Orthorhombic WNbVMoO10 from first principles

This crystal was built from WV2MoO10 (P-4; itself made from VMoO5 by substitution) by replacing 50% of the V by Nb in an ordered pattern.

Method
VASP relaxed the cell in PBEsol, with PBE PAW potentials (O, V_sv, Nb_sv, Mo_sv, W_sv), a 520 eV cutoff, Gaussian smearing of 0.1 eV. A copy was also relaxed with the machine-learned potential CHGNet 0.3.0 and LAK (VASP).

Computing times, on virtual CPUs of a shared Intel Xeon server
Method | k-points | One run
PBEsol (VASP) | 5×5×8 | 4.1 min on 8 CPUs
LAK (VASP) | 5×5×8 | 6 min on 16 CPUs
HSE06 (VASP) | 3×3×4 | 40 min on 16 CPUs
CHGNet 0.3.0 | n/a | under 1 s on 1 CPU
One run is the wall time to compute the 14-atom cell from scratch, at fixed geometry with those k-points, plus any analysis of its bands, orbitals and charges, which differs between methods.

The density of states is a broadened average over interpolated bands, and can be 20% or more from the value at the Fermi level itself. The spins were started parallel, and another order may lie lower.

Structure
Orthorhombic, Pmm2 (No. 25), with a = 6.879 Å, b = 6.890 Å, c = 3.985 Å
O 2e (0.214, 0, 0.254), 2h (1/2, 0.288, 0.247), 1c (1/2, 0, 0.731), 1b (0, 1/2, 0.236), 2f (0.281, 1/2, 0.750), 2g (0, 0.221, 0.746)
Nb 1c (1/2, 0, 0.190)
V 1b (0, 1/2, 0.826)
Mo 1a (0, 0, 0.514)
W 1d (1/2, 1/2, 0.511)

Properties
Method | Formation energy (eV/atom) | Spin moment per atom (μB) | Volume per atom (Å³) | Density of states within 0.4 eV of E_F (states/eV per atom)
PBEsol | −2.266 | 0.04 | 13.49 | 0.27
CHGNet 0.3.0 | n/a | n/a | 14.38 | n/a
LAK | n/a | 0.01 | 14.13 | 0.16

It has no band gap in PBEsol, and the states at the Fermi level are mainly V d, Mo d and Nb d.

Stability
At 0 K, CHGNet 0.3.0 finds a vibration that is very soft or unstable. Its PBEsol energy of mixing from WV2MoO10 and WNb2MoO10 in the P-4 structure is +3 meV/atom.